Monoclinic La3YPd4O10 from first principles

This crystal was derived from La2Pd2O5 (P42/m) by replacing 25% of the La by Y in an ordered pattern.

Structure relaxed by r2SCAN in a DFT program. Also run on that structure: the hybrid HSE06. Relaxed separately: PBEsol.

Computing times, on virtual CPUs of a shared AMD EPYC server
Method | k-points | One run
r2SCAN | 3×3×4 | 2.1 min on 1 CPU
PBEsol | 3×3×4 | 82 s on 1 CPU
HSE06 | 2×2×2 | 1.8 min on 1 CPU
DD-RSH-CAM+SOC | 2×2×2 | 7.4 min on 2 CPUs
One run is the wall time to compute the 18-atom cell from scratch, at fixed geometry with those k-points, plus any analysis of its bands, orbitals and charges, which differs between methods. One run of DD-RSH-CAM+SOC leaves out the run for its permittivity.

Monoclinic, Pm (No. 6), with a = 6.619 Å, b = 5.591 Å, c = 6.646 Å, β = 90.3°
O 2c (0.989, 0.246, 0.995), 2c (0.412, 0.238, 0.804), 2c (0.596, 0.238, 0.195), 2c (0.797, 0.249, 0.606), 2c (0.200, 0.258, 0.405)
Pd 1a (0.312, 0, 0.596), 1a (0.691, 0, 0.405), 1b (0.597, 1/2, 0.697), 1b (0.406, 1/2, 0.306)
Y 1a (0.744, 0, 0.890)
La 1a (0.265, 0, 0.104), 1b (0.889, 1/2, 0.259), 1b (0.106, 1/2, 0.736)

At 0 K, r2SCAN finds no imaginary vibration at the zone centre. Its r2SCAN energy of mixing from La2Pd2O5 and Y2Pd2O5 in the P42/m structure is +6 meV/atom.

Property | Method and value
Band gap (eV) | r2SCAN gives 1.49, HSE06 gives 2.88, PBEsol gives 1.25
Formation energy (eV/atom) | r2SCAN gives −2.403, PBEsol gives −2.247
Volume per atom (Å³) | r2SCAN gives 13.66, PBEsol gives 13.33
Mean static permittivity | r2SCAN gives 17.7, PBEsol gives 18.9
Bulk modulus (GPa) | PBEsol gives 147
Harmonic-mean electron mass (m_e) | r2SCAN gives 1.324, PBEsol gives 1.242

In r2SCAN the gap is indirect; the valence edge is mainly Pd d and O p; the conduction edge is mainly Pd d and O p. The hybrid DD-RSH-CAM+SOC in a DFT program disagrees on the band gap, giving 3.90 eV.